Relaxed structures: HfVCo4

In HfVCo4, one Hf atom in 4 was replaced by Sc or Zr. All runs used one cell of 24 atoms, in which the atoms and the lattice relaxed.

Sc substituting for Hf in HfVCo4 (F-43m), 1 in 4, spin-polarized, relaxed in PBEsol:
{"group": "P-43m", "cell": {"a": 6.608}, "sites": [["Co", "4e", 0.3751, 0.3751, 0.6249], ["Co", "12i", 0.1253, 0.1253, 0.6243], ["Hf", "3c", 0, 0.5, 0.5], ["Sc", "1a", 0, 0, 0], ["V", "4e", 0.2482, 0.2482, 0.2482]]}

Sc substituting for Hf in HfVCo4 (F-43m), 1 in 4, spin-polarized, relaxed in r2SCAN (doubtful):
{"group": "P-43m", "cell": {"a": 6.762}, "sites": [["Co", "4e", 0.3755, 0.3755, 0.6245], ["Co", "12i", 0.1246, 0.1246, 0.6241], ["Hf", "3c", 0, 0.5, 0.5], ["Sc", "1a", 0, 0, 0], ["V", "4e", 0.2494, 0.2494, 0.2494]]}

Zr substituting for Hf in HfVCo4 (F-43m), 1 in 4, spin-polarized, relaxed in PBEsol:
{"group": "P-43m", "cell": {"a": 6.618}, "sites": [["Co", "4e", 0.3752, 0.3752, 0.6248], ["Co", "12i", 0.1252, 0.1252, 0.6238], ["Hf", "3c", 0, 0.5, 0.5], ["V", "4e", 0.2511, 0.2511, 0.2511], ["Zr", "1a", 0, 0, 0]]}

Zr substituting for Hf in HfVCo4 (F-43m), 1 in 4, spin-polarized, relaxed in r2SCAN (doubtful):
{"group": "P-43m", "cell": {"a": 6.763}, "sites": [["Co", "4e", 0.3756, 0.3756, 0.6244], ["Co", "12i", 0.1251, 0.1251, 0.6231], ["Hf", "3c", 0, 0.5, 0.5], ["V", "4e", 0.2505, 0.2505, 0.2505], ["Zr", "1a", 0, 0, 0]]}
